Relaxed structures: Ba2MgZn3Si4

The amount of Pb in Ba2MgZn3Si4 was varied, by putting it in place of one Si atom (site 1 of 3) in cells of 50, 20 and 10 atoms. In each cell the atoms and the lattice relaxed.

Ba2MgZn3Si4 (P-4m2), relaxed in LDA (VASP):
{"group": "P-4m2", "cell": {"a": 4.362, "c": 10.563}, "sites": [["Ba", "2g", 0, 0.5, 0.2559], ["Mg", "1a", 0, 0, 0], ["Si", "1c", 0.5, 0.5, 0.5], ["Si", "1d", 0, 0, 0.5], ["Si", "2g", 0, 0.5, 0.8608], ["Zn", "1b", 0.5, 0.5, 0], ["Zn", "2g", 0, 0.5, 0.6254]]}

Ba2MgZn3Si4 (P-4m2), relaxed in r2SCAN+SOC (our DFT code):
{"group": "P-4m2", "cell": {"a": 4.451, "c": 10.784}, "sites": [["Ba", "2g", 0, 0.5, 0.2561], ["Mg", "1a", 0, 0, 0], ["Si", "1c", 0.5, 0.5, 0.5], ["Si", "1d", 0, 0, 0.5], ["Si", "2g", 0, 0.5, 0.862], ["Zn", "1b", 0.5, 0.5, 0], ["Zn", "2g", 0, 0.5, 0.6251]]}

Ba2MgZn3Si4 (P-4m2), relaxed in HISS+SOC (our DFT code):
{"group": "P-4m2", "cell": {"a": 4.427, "c": 10.85}, "sites": [["Ba", "2g", 0, 0.5, 0.255], ["Mg", "1a", 0, 0, 0], ["Si", "1c", 0.5, 0.5, 0.5], ["Si", "1d", 0, 0, 0.5], ["Si", "2g", 0, 0.5, 0.8623], ["Zn", "1b", 0.5, 0.5, 0], ["Zn", "2g", 0, 0.5, 0.6283]]}

Pb substituting for Si (site 1 of 3) in Ba2MgZn3Si4 (P-4m2), 5% Pb, relaxed in r2SCAN (our DFT code):
{"group": "P-4", "cell": {"a": 9.987, "c": 10.851}, "sites": [["Ba", "2g", 0, 0.5, 0.2512], ["Ba", "4h", 0.0977, 0.1989, 0.7464], ["Ba", "4h", 0.2986, 0.6008, 0.748], ["Mg", "1a", 0, 0, 0], ["Mg", "4h", 0.1987, 0.3994, 0.9997], ["Pb", "1d", 0.5, 0.5, 0.5], ["Si", "1b", 0, 0, 0.5], ["Si", "2g", 0, 0.5, 0.8621], ["Si", "4h", 0.0946, 0.7001, 0.5003], ["Si", "4h", 0.0997, 0.1998, 0.1379], ["Si", "4h", 0.194, 0.4, 0.4999], ["Si", "4h", 0.2983, 0.601, 0.1358], ["Zn", "1c", 0.5, 0.5, 0], ["Zn", "2g", 0, 0.5, 0.6289], ["Zn", "4h", 0.1003, 0.7008, 0.9995], ["Zn", "4h", 0.1016, 0.2, 0.3725], ["Zn", "4h", 0.2848, 0.6086, 0.3669]]}

Pb substituting for Si (site 1 of 3) in Ba2MgZn3Si4 (P-4m2), 5% Pb, relaxed in PBEsol (our DFT code):
{"group": "P-4", "cell": {"a": 9.868, "c": 10.74}, "sites": [["Ba", "2g", 0, 0.5, 0.2518], ["Ba", "4h", 0.0978, 0.199, 0.7462], ["Ba", "4h", 0.2985, 0.6009, 0.7481], ["Mg", "1a", 0, 0, 0], ["Mg", "4h", 0.1986, 0.3994, 0.9998], ["Pb", "1d", 0.5, 0.5, 0.5], ["Si", "1b", 0, 0, 0.5], ["Si", "2g", 0, 0.5, 0.861], ["Si", "4h", 0.0948, 0.7005, 0.5008], ["Si", "4h", 0.0995, 0.1998, 0.1392], ["Si", "4h", 0.1944, 0.3998, 0.4999], ["Si", "4h", 0.2986, 0.6009, 0.1369], ["Zn", "1c", 0.5, 0.5, 0], ["Zn", "2g", 0, 0.5, 0.6288], ["Zn", "4h", 0.1001, 0.7008, 0.9996], ["Zn", "4h", 0.1015, 0.1997, 0.3726], ["Zn", "4h", 0.2848, 0.6087, 0.3672]]}

Pb substituting for Si (site 1 of 3) in Ba2MgZn3Si4 (P-4m2), 5% Pb, relaxed in r2SCAN+SOC (our DFT code):
{"group": "P-4", "cell": {"a": 9.989, "c": 10.846}, "sites": [["Ba", "2g", 0, 0.5, 0.251], ["Ba", "4h", 0.098, 0.1988, 0.7466], ["Ba", "4h", 0.2988, 0.6007, 0.7473], ["Mg", "1a", 0, 0, 0], ["Mg", "4h", 0.199, 0.3995, 0.9997], ["Pb", "1d", 0.5, 0.5, 0.5], ["Si", "1b", 0, 0, 0.5], ["Si", "2g", 0, 0.5, 0.8624], ["Si", "4h", 0.0936, 0.7, 0.5003], ["Si", "4h", 0.0999, 0.1997, 0.1378], ["Si", "4h", 0.193, 0.3997, 0.5], ["Si", "4h", 0.2984, 0.6009, 0.1361], ["Zn", "1c", 0.5, 0.5, 0], ["Zn", "2g", 0, 0.5, 0.6294], ["Zn", "4h", 0.1003, 0.7007, 0.9995], ["Zn", "4h", 0.1019, 0.1995, 0.3724], ["Zn", "4h", 0.2845, 0.6087, 0.3676]]}

Pb substituting for Si (site 1 of 3) in Ba2MgZn3Si4 (P-4m2), 5% Pb, relaxed in HSE06 (our DFT code):
{"group": "P-4", "cell": {"a": 9.988, "c": 10.919}, "sites": [["Ba", "2g", 0, 0.5, 0.2508], ["Ba", "4h", 0.0976, 0.1989, 0.7467], ["Ba", "4h", 0.2987, 0.6008, 0.7488], ["Mg", "1a", 0, 0, 0], ["Mg", "4h", 0.1986, 0.3993, 0.9998], ["Pb", "1d", 0.5, 0.5, 0.5], ["Si", "1b", 0, 0, 0.5], ["Si", "2g", 0, 0.5, 0.8625], ["Si", "4h", 0.0949, 0.6996, 0.5004], ["Si", "4h", 0.0996, 0.1997, 0.1379], ["Si", "4h", 0.1941, 0.4006, 0.5], ["Si", "4h", 0.2984, 0.601, 0.1357], ["Zn", "1c", 0.5, 0.5, 0], ["Zn", "2g", 0, 0.5, 0.6314], ["Zn", "4h", 0.1002, 0.7008, 0.9996], ["Zn", "4h", 0.1016, 0.2002, 0.3706], ["Zn", "4h", 0.2859, 0.6085, 0.3653]]}

Pb substituting for Si (site 1 of 3) in Ba2MgZn3Si4 (P-4m2), 12.5% Pb, relaxed in r2SCAN (our DFT code):
{"group": "I-42m", "cell": {"a": 6.404, "c": 21.668}, "sites": [["Ba", "8i", 0.2484, 0.2484, 0.1246], ["Mg", "4d", 0, 0.5, 0.25], ["Pb", "2a", 0, 0, 0], ["Si", "2b", 0, 0, 0.5], ["Si", "4c", 0, 0.5, 0], ["Si", "8i", 0.2472, 0.2472, 0.3179], ["Zn", "4e", 0, 0, 0.2501], ["Zn", "8i", 0.2316, 0.2316, 0.4342]]}

Pb substituting for Si (site 1 of 3) in Ba2MgZn3Si4 (P-4m2), 12.5% Pb, relaxed in PBEsol (our DFT code):
{"group": "I-42m", "cell": {"a": 6.326, "c": 21.449}, "sites": [["Ba", "8i", 0.2488, 0.2488, 0.1247], ["Mg", "4d", 0, 0.5, 0.25], ["Pb", "2a", 0, 0, 0], ["Si", "2b", 0, 0, 0.5], ["Si", "4c", 0, 0.5, 0], ["Si", "8i", 0.2479, 0.2479, 0.3184], ["Zn", "4e", 0, 0, 0.2499], ["Zn", "8i", 0.2319, 0.2319, 0.434]]}

Pb substituting for Si (site 1 of 3) in Ba2MgZn3Si4 (P-4m2), 12.5% Pb, relaxed in r2SCAN+SOC (our DFT code):
{"group": "I-42m", "cell": {"a": 6.406, "c": 21.64}, "sites": [["Ba", "8i", 0.2484, 0.2484, 0.1244], ["Mg", "4d", 0, 0.5, 0.25], ["Pb", "2a", 0, 0, 0], ["Si", "2b", 0, 0, 0.5], ["Si", "4c", 0, 0.5, 0], ["Si", "8i", 0.2474, 0.2474, 0.318], ["Zn", "4e", 0, 0, 0.2501], ["Zn", "8i", 0.2318, 0.2318, 0.4343]]}

Pb substituting for Si (site 1 of 3) in Ba2MgZn3Si4 (P-4m2), 12.5% Pb, relaxed in HSE06 (our DFT code):
{"group": "I-42m", "cell": {"a": 6.395, "c": 21.854}, "sites": [["Ba", "8i", 0.2483, 0.2483, 0.125], ["Mg", "4d", 0, 0.5, 0.25], ["Pb", "2a", 0, 0, 0], ["Si", "2b", 0, 0, 0.5], ["Si", "4c", 0, 0.5, 0], ["Si", "8i", 0.2475, 0.2475, 0.3179], ["Zn", "4e", 0, 0, 0.25], ["Zn", "8i", 0.2327, 0.2327, 0.4331]]}

Pb substituting for Si (site 1 of 3) in Ba2MgZn3Si4 (P-4m2), 25% Pb, relaxed in r2SCAN (our DFT code):
10
Lattice="4.5712 0 0 0 4.5712 0 0 0 11.0056" pbc="T T T"
Mg 0 0 0
Zn 2.286 2.286 0
Si 2.286 0 1.443
Ba 0 2.286 2.687
Zn 2.286 0 3.918
Si 0 0 5.503
Pb 2.286 2.286 5.503
Zn 0 2.286 7.088
Ba 2.286 0 8.318
Si 0 2.286 9.563

Pb substituting for Si (site 1 of 3) in Ba2MgZn3Si4 (P-4m2), 25% Pb, relaxed in PBEsol (our DFT code):
10
Lattice="4.5174 0 0 0 4.5174 0 0 0 10.9025" pbc="T T T"
Mg 0 0 0
Zn 2.259 2.259 0
Si 2.259 0 1.437
Ba 0 2.259 2.658
Zn 2.259 0 3.883
Si 0 0 5.451
Pb 2.259 2.259 5.451
Zn 0 2.259 7.02
Ba 2.259 0 8.244
Si 0 2.259 9.466

Pb substituting for Si (site 1 of 3) in Ba2MgZn3Si4 (P-4m2), 25% Pb, relaxed in LDA (VASP):
10
Lattice="4.4784 0 0 0 4.4784 0 0 0 10.7817" pbc="T T T"
Mg 0 0 0
Zn 2.239 2.239 0
Si 2.239 0 1.421
Ba 0 2.239 2.63
Zn 2.239 0 3.845
Si 0 0 5.391
Pb 2.239 2.239 5.391
Zn 0 2.239 6.936
Ba 2.239 0 8.152
Si 0 2.239 9.361

Pb substituting for Si (site 1 of 3) in Ba2MgZn3Si4 (P-4m2), 25% Pb, relaxed in r2SCAN+SOC (our DFT code):
10
Lattice="4.578 0 0 0 4.578 0 0 0 10.9655" pbc="T T T"
Mg 0 0 0
Zn 2.289 2.289 0
Si 2.289 0 1.441
Ba 0 2.289 2.688
Zn 2.289 0 3.917
Si 0 0 5.483
Pb 2.289 2.289 5.483
Zn 0 2.289 7.049
Ba 2.289 0 8.278
Si 0 2.289 9.524

Pb substituting for Si (site 1 of 3) in Ba2MgZn3Si4 (P-4m2), 25% Pb, relaxed in HSE06 (our DFT code):
10
Lattice="4.5666 0 0 0 4.5666 0 0 0 11.0934" pbc="T T T"
Mg 0 0 0
Zn 2.283 2.283 0
Si 2.283 0 1.454
Ba 0 2.283 2.699
Zn 2.283 0 3.935
Si 0 0 5.547
Pb 2.283 2.283 5.547
Zn 0 2.283 7.158
Ba 2.283 0 8.394
Si 0 2.283 9.639

Pb substituting for Si (site 1 of 3) in Ba2MgZn3Si4 (P-4m2), 25% Pb, relaxed in HISS+SOC (our DFT code):
10
Lattice="4.5596 0 0 0 4.5596 0 0 0 11.0077" pbc="T T T"
Mg 0 0 0
Zn 2.28 2.28 0
Si 2.28 0 1.449
Ba 0 2.28 2.69
Zn 2.28 0 3.921
Si 0 0 5.504
Pb 2.28 2.28 5.504
Zn 0 2.28 7.087
Ba 2.28 0 8.317
Si 0 2.28 9.559
